Relaxed structures: TiSnO4

In TiSnO4, one Ti atom in 4 was replaced by V or Zr. All runs used one cell of 24 atoms, in which the atoms and the lattice relaxed.

V substituting for Ti in TiSnO4 (Cmmm), 1 in 4, spin-polarized, relaxed in PBEsol (ABINIT):
{"group": "Immm", "cell": {"a": 6.599, "b": 6.625, "c": 12.302}, "sites": [["O", "4e", 0.21, 0.5, 0.5], ["O", "4f", 0.2049, 0.5, 0], ["O", "8l", 0, 0.1847, 0.1244], ["O", "8l", 0, 0.1866, 0.3754], ["O", "8m", 0.2046, 0.5, 0.2501], ["Sn", "4j", 0, 0.5, 0.1245], ["Sn", "4j", 0, 0.5, 0.3748], ["Ti", "2c", 0, 0, 0.5], ["Ti", "4i", 0, 0, 0.2487], ["V", "2a", 0, 0, 0]]}

Zr substituting for Ti in TiSnO4 (Cmmm), 1 in 4, relaxed in PBEsol (ABINIT):
{"group": "Immm", "cell": {"a": 6.689, "b": 6.703, "c": 12.413}, "sites": [["O", "4g", 0, 0.3053, 0], ["O", "4h", 0, 0.2984, 0.5], ["O", "8l", 0, 0.2954, 0.2499], ["O", "8m", 0.1852, 0, 0.3771], ["O", "8m", 0.19, 0, 0.134], ["Sn", "4j", 0, 0.5, 0.1266], ["Sn", "4j", 0, 0.5, 0.3738], ["Ti", "2c", 0, 0, 0.5], ["Ti", "4i", 0, 0, 0.2538], ["Zr", "2a", 0, 0, 0]]}
